AgPO2H2 (C2/m)

AgPO2H2 was built from LiPO2H2 (C2/m) by replacing Li by Ag.

The geometry is from PBE+D3(BJ) (VASP, 520 eV cutoff) under symmetry constraints. Single-point runs followed with the hybrid HSE06@PBE (GPAW) and r2SCAN+rVV10 (VASP).

Computing times, on virtual CPUs of a shared server
Method | k-points | One run
PBE+D3(BJ) (VASP) | 6×6×5 | not given
r2SCAN+rVV10 (VASP) | 6×6×5 | not given
HSE06@PBE (GPAW) | 3×3×3 | 3.4 min on 4 CPUs
One run is the wall time to compute the 12-atom cell from scratch, at fixed geometry with those k-points, plus any analysis of its bands, orbitals and charges, which differs between methods.

The cell's proportions changed by 85% as it relaxed. A machine-learned potential finds that this structure, once disturbed, distorts and gains at least 23 meV per atom. The HSE06@PBE k-mesh misses a band edge, which was reached by a step of 0.30 eV along the PBE+D3(BJ) bands. The formation energy's elemental references include orthorhombic P.

Property | Method and value
Band gap (eV) | PBE+D3(BJ) gives 2.11, HSE06@PBE gives 3.73, r2SCAN+rVV10 gives 2.43
Formation energy (eV/atom) | PBE+D3(BJ) gives −0.745
Volume per atom (Å³) | PBE+D3(BJ) gives 13.22
Harmonic-mean electron mass (m_e) | PBE+D3(BJ) gives 0.730

In PBE+D3(BJ) the gap is indirect; the valence edge is mainly Ag d and O p. The machine-learned potential MACE-MPA-0+D3(BJ) has no result, as it relaxes the crystal to another structure.

The crystal is monoclinic (C2/m). Its primitive cell in POSCAR format:
AgPO2H2
1.0
4.8137 -3.6489 0.4352
4.8137 3.6489 0.4352
-1.6638 0 4.3649
H Ag O P
4 2 4 2
Direct
0.6912 0.9976 0.5481
0.9976 0.6912 0.5481
0.3088 0.0024 0.4519
0.0024 0.3088 0.4519
0.2553 0.7447 0
0.7447 0.2553 0
0.8689 0.8689 0.1111
0.1311 0.1311 0.8889
0.6296 0.6296 0.2759
0.3704 0.3704 0.7241
0.7939 0.7939 0.3601
0.2061 0.2061 0.6399